Relaxed structures: Mg2VO3

In Mg2VO3, every V atom was replaced by Nb or Ta. Each began in the structure of Mg2VO3, and the atoms and the lattice relaxed within its symmetry.

Mg2VO3 (P-3m1), relaxed in PBEsol (Quantum ESPRESSO):
{"group": "P-3m1", "cell": {"a": 2.871, "c": 7.563}, "sites": [["Mg", "2d", "1/3", "2/3", 0.337], ["O", "1b", 0, 0, 0.5], ["O", "2d", "1/3", "2/3", 0.8215], ["V", "1a", 0, 0, 0]]}

Mg2VO3 (P-3m1), relaxed in rSCAN (VASP) (doubtful: a missing or small moment may come from starting with too little spin, or none):
{"group": "P-3m1", "cell": {"a": 2.867, "c": 7.565}, "sites": [["Mg", "2d", "1/3", "2/3", 0.3384], ["O", "1b", 0, 0, 0.5], ["O", "2d", "1/3", "2/3", 0.8185], ["V", "1a", 0, 0, 0]]}

Mg2NbO3 (P-3m1), relaxed in PBEsol (Quantum ESPRESSO):
{"group": "P-3m1", "cell": {"a": 2.907, "c": 7.904}, "sites": [["Mg", "2d", "1/3", "2/3", 0.3447], ["Nb", "1a", 0, 0, 0], ["O", "1b", 0, 0, 0.5], ["O", "2d", "1/3", "2/3", 0.8053]]}

Mg2NbO3 (P-3m1), relaxed in rSCAN (VASP):
{"group": "P-3m1", "cell": {"a": 2.902, "c": 7.919}, "sites": [["Mg", "2d", "1/3", "2/3", 0.3462], ["Nb", "1a", 0, 0, 0], ["O", "1b", 0, 0, 0.5], ["O", "2d", "1/3", "2/3", 0.8021]]}

Mg2TaO3 (P-3m1), relaxed in r2SCAN (VASP):
{"group": "P-3m1", "cell": {"a": 2.896, "c": 8.015}, "sites": [["Mg", "2d", "1/3", "2/3", 0.3475], ["O", "1b", 0, 0, 0.5], ["O", "2d", "1/3", "2/3", 0.7996], ["Ta", "1a", 0, 0, 0]]}

Mg2TaO3 (P-3m1), relaxed in rSCAN (VASP):
{"group": "P-3m1", "cell": {"a": 2.891, "c": 7.996}, "sites": [["Mg", "2d", "1/3", "2/3", 0.3475], ["O", "1b", 0, 0, 0.5], ["O", "2d", "1/3", "2/3", 0.7996], ["Ta", "1a", 0, 0, 0]]}

Mg2NbO3 (P-3m1), held on the lattice of Mg2VO3, relaxed in r2SCAN (VASP):
{"group": "P-3m1", "cell": {"a": 2.874, "c": 7.577}, "sites": [["Mg", "2d", "1/3", "2/3", 0.3466], ["Nb", "1a", 0, 0, 0], ["O", "1b", 0, 0, 0.5], ["O", "2d", "1/3", "2/3", 0.8005]]}

Mg2NbO3 (P-3m1), held on the lattice of Mg2VO3, relaxed in PBEsol (Quantum ESPRESSO):
{"group": "P-3m1", "cell": {"a": 2.871, "c": 7.563}, "sites": [["Mg", "2d", "1/3", "2/3", 0.3451], ["Nb", "1a", 0, 0, 0], ["O", "1b", 0, 0, 0.5], ["O", "2d", "1/3", "2/3", 0.8034]]}

Mg2NbO3 (P-3m1), held on the lattice of Mg2VO3, relaxed in rSCAN (VASP):
{"group": "P-3m1", "cell": {"a": 2.867, "c": 7.566}, "sites": [["Mg", "2d", "1/3", "2/3", 0.3466], ["Nb", "1a", 0, 0, 0], ["O", "1b", 0, 0, 0.5], ["O", "2d", "1/3", "2/3", 0.8005]]}
